Monoclinic In3Ga2P2Sb3 from first principles

The starting structure is that of InSb (F-43m), with 2/5 of the Sb replaced by P and 2/5 of the In replaced by Ga in one ordered arrangement.

Structure relaxed by r2SCAN in our DFT code. Also run on that structure: G0W0@HSE06 (VASP). Relaxed separately: PBEsol (our DFT code).

Computing times, on virtual CPUs of a shared AMD EPYC server
Method | k-points | One run
r2SCAN (our DFT code) | 5×5×4 | 1.9 min on 1 CPU
r2SCAN (VASP) | 5×5×4 | not given
PBEsol (our DFT code) | 5×5×4 | 92 s on 1 CPU
r2SCAN+D3(BJ) (our DFT code) | 5×5×4 | 70 s on 1 CPU
LMBJ (VASP) | 5×5×4 | not given
HSE06 (VASP) | 3×3×2 | not given
HISS (our DFT code) | 3×3×2 | 1.9 min on 1 CPU
G0W0@HSE06 (VASP) | 2×2×2 | not given
evGW@r2SCAN (VASP) | 2×2×2 | not given
One run is the wall time to compute the 10-atom cell from scratch, at fixed geometry with those k-points, plus any analysis of its bands, orbitals and charges, which differs between methods. Semilocal runs correct the energies, forces and stresses of HISS (our DFT code) for a coarse k-mesh, and a single run's time leaves them out.

The G0W0@HSE06 gap is rough, as its basis and k-mesh aren't fully converged. Spin-orbit coupling is left out of the properties listed below, though the crystal holds Sb. The formation energy's elemental references include orthorhombic P.

data_In3Ga2P2Sb3
_symmetry_space_group_name_H-M 'C2'
_symmetry_Int_Tables_number 5
_cell_length_a 13.648
_cell_length_b 6.131
_cell_length_c 9.607
_cell_angle_alpha 90
_cell_angle_beta 134.71
_cell_angle_gamma 90
loop_
_atom_site_label
_atom_site_fract_x
_atom_site_fract_y
_atom_site_fract_z
P1 0.296 0.1349 0.1989
Ga1 0.293 0.4241 0.7034
In1 0.386 0.8967 0.0874
In2 0 0.8562 0.5
Sb1 0.1091 0.1507 0.4113
Sb2 0 0.6808 0

Property | Method and value
Band gap (eV) | r2SCAN gives 0.52, G0W0@HSE06 gives 0.96, PBEsol gives 0.11
Formation energy (eV/atom) | r2SCAN gives −0.286, PBEsol gives −0.145
Volume per atom (Å³) | r2SCAN gives 28.57, PBEsol gives 28.16
Bulk modulus (GPa) | PBEsol gives 55

In r2SCAN the gap is direct; the valence edge is mainly Sb p and P p; the conduction edge is mainly In s, Ga s and Sb s. evGW@r2SCAN tends to overestimate gaps. The self-consistent evGW@r2SCAN in the program VASP gives a band gap of 0.88 eV. The hybrid HISS in our DFT code disagrees on the band gap, giving 1.30 eV.

At 0 K, r2SCAN finds no imaginary vibration at the zone centre.